Triclinic Ca2Ga4Se5S3 from first principles

This crystal was derived from CaGa2S4 (Cccm) by replacing 62.5% of the S by Se in an ordered pattern.

Method
The geometry is from r2SCAN (our DFT code, 500 eV cutoff). Single-point runs followed with the hybrid HSE06 (our DFT code). Values from PBEsol (our DFT code) follow a separate relaxation.

Computing times, on virtual CPUs of a shared Intel Xeon server
Method | k-points | One run
r2SCAN (our DFT code) | 5×5×3 | 3.4 min on 4 CPUs
PBEsol (our DFT code) | 5×5×3 | 3.9 min on 2 CPUs
MS1 (VASP) | 5×5×3 | not given
GLLB-SC (GPAW) | 5×5×3 | not given
HSE06 (our DFT code) | 3×3×2 | 3.8 min on 2 CPUs
DD-PBE0 (our DFT code) | 3×3×2 | 3.3 min on 2 CPUs
One run is the wall time to compute the 14-atom cell from scratch, at fixed geometry with those k-points, plus any analysis of its bands, orbitals and charges, which differs between methods. One run of DD-PBE0 (our DFT code) leaves out the run for its permittivity.

The formation energy's elemental references include the S8 molecule.

Structure
The crystal is triclinic (P1). Its primitive cell in extended XYZ format, in Å:
14
Lattice="3.1003 -5.2375 0.009 3.0748 5.2222 -0.0036 0.0091 -0.0127 10.5213" pbc="T T T"
Se 1.566 2.591 1.807
Se 4.602 2.579 3.435
Se 4.6 2.584 7.116
Se 1.454 -0.822 10.496
Se 4.751 -0.813 5.287
S 1.571 2.574 8.764
S 4.807 0.859 10.482
S 1.363 0.87 5.28
Ca 3.104 -5.224 2.637
Ca 3.114 -5.215 7.921
Ga 3.144 -2.513 10.479
Ga 3.115 2.399 10.465
Ga 3.04 2.411 5.278
Ga 3.075 -2.504 5.283

Properties
Property | r2SCAN | HSE06 | PBEsol
Band gap (eV) | 2.45 | 3.06 | 1.92
Formation energy (eV/atom) | −1.218 | n/a | −1.050
Volume per atom (Å³) | 24.27 | n/a | 23.33
Mean static permittivity | 11.9 | n/a | 12.7
Bulk modulus (GPa) | n/a | n/a | 39
Harmonic-mean electron mass (m_e) | 0.415 | n/a | n/a

In r2SCAN the gap is indirect; the valence edge is mainly Se p and S p.

Stability
At 0 K, r2SCAN finds no imaginary vibration at the zone centre. Its r2SCAN energy of mixing from CaGa2S4 and CaGa2Se4 in the Cccm structure is +7 meV/atom.